Relaxed structures: ScNi2Sn

In ScNi2Sn, every Sc atom was replaced by Ti or Lu. Each began in the structure of ScNi2Sn, and the atoms and the lattice relaxed within its symmetry.

ScNi2Sn (Fm-3m), relaxed in PBEsol (VASP):
{"group": "Fm-3m", "cell": {"a": 6.178}, "sites": [["Ni", "8c", 0.25, 0.25, 0.25], ["Sc", "4a", 0, 0, 0], ["Sn", "4b", 0, 0, 0.5]]}

ScNi2Sn (Fm-3m), relaxed in LDA (GPAW):
{"group": "Fm-3m", "cell": {"a": 6.099}, "sites": [["Ni", "8c", 0.25, 0.25, 0.25], ["Sc", "4a", 0, 0, 0], ["Sn", "4b", 0, 0, 0.5]]}

ScNi2Sn (Fm-3m), relaxed in MS2 (GPAW):
{"group": "Fm-3m", "cell": {"a": 6.184}, "sites": [["Ni", "8c", 0.25, 0.25, 0.25], ["Sc", "4a", 0, 0, 0], ["Sn", "4b", 0, 0, 0.5]]}

TiNi2Sn (Fm-3m), relaxed in PBEsol (VASP):
{"group": "Fm-3m", "cell": {"a": 6.04}, "sites": [["Ni", "8c", 0.25, 0.25, 0.25], ["Sn", "4b", 0, 0, 0.5], ["Ti", "4a", 0, 0, 0]]}

TiNi2Sn (Fm-3m), relaxed in LDA (GPAW):
{"group": "Fm-3m", "cell": {"a": 5.971}, "sites": [["Ni", "8c", 0.25, 0.25, 0.25], ["Sn", "4b", 0, 0, 0.5], ["Ti", "4a", 0, 0, 0]]}

TiNi2Sn (Fm-3m), relaxed in MS2 (GPAW):
{"group": "Fm-3m", "cell": {"a": 6.042}, "sites": [["Ni", "8c", 0.25, 0.25, 0.25], ["Sn", "4b", 0, 0, 0.5], ["Ti", "4a", 0, 0, 0]]}

LuNi2Sn (Fm-3m), relaxed in PBEsol (VASP):
{"group": "Fm-3m", "cell": {"a": 6.311}, "sites": [["Lu", "4a", 0, 0, 0], ["Ni", "8c", 0.25, 0.25, 0.25], ["Sn", "4b", 0, 0, 0.5]]}

LuNi2Sn (Fm-3m), relaxed in LDA (GPAW):
{"group": "Fm-3m", "cell": {"a": 6.231}, "sites": [["Lu", "4a", 0, 0, 0], ["Ni", "8c", 0.25, 0.25, 0.25], ["Sn", "4b", 0, 0, 0.5]]}

LuNi2Sn (Fm-3m), relaxed in MS2 (GPAW):
{"group": "Fm-3m", "cell": {"a": 6.291}, "sites": [["Lu", "4a", 0, 0, 0], ["Ni", "8c", 0.25, 0.25, 0.25], ["Sn", "4b", 0, 0, 0.5]]}

TiNi2Sn (Fm-3m), held on the lattice of ScNi2Sn, spin-polarized, relaxed in PBEsol (VASP):
{"group": "Fm-3m", "cell": {"a": 6.178}, "sites": [["Ni", "8c", 0.25, 0.25, 0.25], ["Sn", "4b", 0, 0, 0.5], ["Ti", "4a", 0, 0, 0]]}

TiNi2Sn (Fm-3m), held on the lattice of ScNi2Sn, spin-polarized, relaxed in LDA (GPAW):
{"group": "Fm-3m", "cell": {"a": 6.1}, "sites": [["Ni", "8c", 0.25, 0.25, 0.25], ["Sn", "4b", 0, 0, 0.5], ["Ti", "4a", 0, 0, 0]]}

TiNi2Sn (Fm-3m), held on the lattice of ScNi2Sn, spin-polarized, relaxed in MS2 (GPAW):
{"group": "Fm-3m", "cell": {"a": 6.184}, "sites": [["Ni", "8c", 0.25, 0.25, 0.25], ["Sn", "4b", 0, 0, 0.5], ["Ti", "4a", 0, 0, 0]]}
